Relaxed structures: FePt2Ni

Biaxial strain was applied to FePt2Ni in the (110) plane. Positive strain is tensile. The atoms and the rest of the lattice relaxed, so that the only stress is the imposed one.

FePt2Ni (P4/mmm), +1% biaxial strain in the (110) plane, spin-polarized, relaxed in PBEsol (Quantum ESPRESSO):
{"group": "Cmmm", "cell": {"a": 5.35, "b": 5.442, "c": 3.669}, "sites": [["Fe", "2a", 0, 0, 0], ["Ni", "2b", 0, 0.5, 0], ["Pt", "4f", 0.25, 0.25, 0.5]]}

FePt2Ni (P4/mmm), +2% biaxial strain in the (110) plane, spin-polarized, relaxed in PBEsol (Quantum ESPRESSO):
{"group": "Cmmm", "cell": {"a": 5.316, "b": 5.496, "c": 3.705}, "sites": [["Fe", "2a", 0, 0, 0], ["Ni", "2b", 0, 0.5, 0], ["Pt", "4f", 0.25, 0.25, 0.5]]}

FePt2Ni (P4/mmm), +3% biaxial strain in the (110) plane, spin-polarized, relaxed in PBEsol (Quantum ESPRESSO):
{"group": "Cmmm", "cell": {"a": 5.286, "b": 5.55, "c": 3.741}, "sites": [["Fe", "2a", 0, 0, 0], ["Ni", "2b", 0, 0.5, 0], ["Pt", "4f", 0.25, 0.25, 0.5]]}

FePt2Ni (P4/mmm), +3% biaxial strain in the (110) plane, other dimensions held, spin-polarized, relaxed in PBEsol (Quantum ESPRESSO):
{"group": "Cmmm", "cell": {"a": 5.388, "b": 5.55, "c": 3.741}, "sites": [["Fe", "2a", 0, 0, 0], ["Ni", "2b", 0, 0.5, 0], ["Pt", "4f", 0.25, 0.25, 0.5]]}
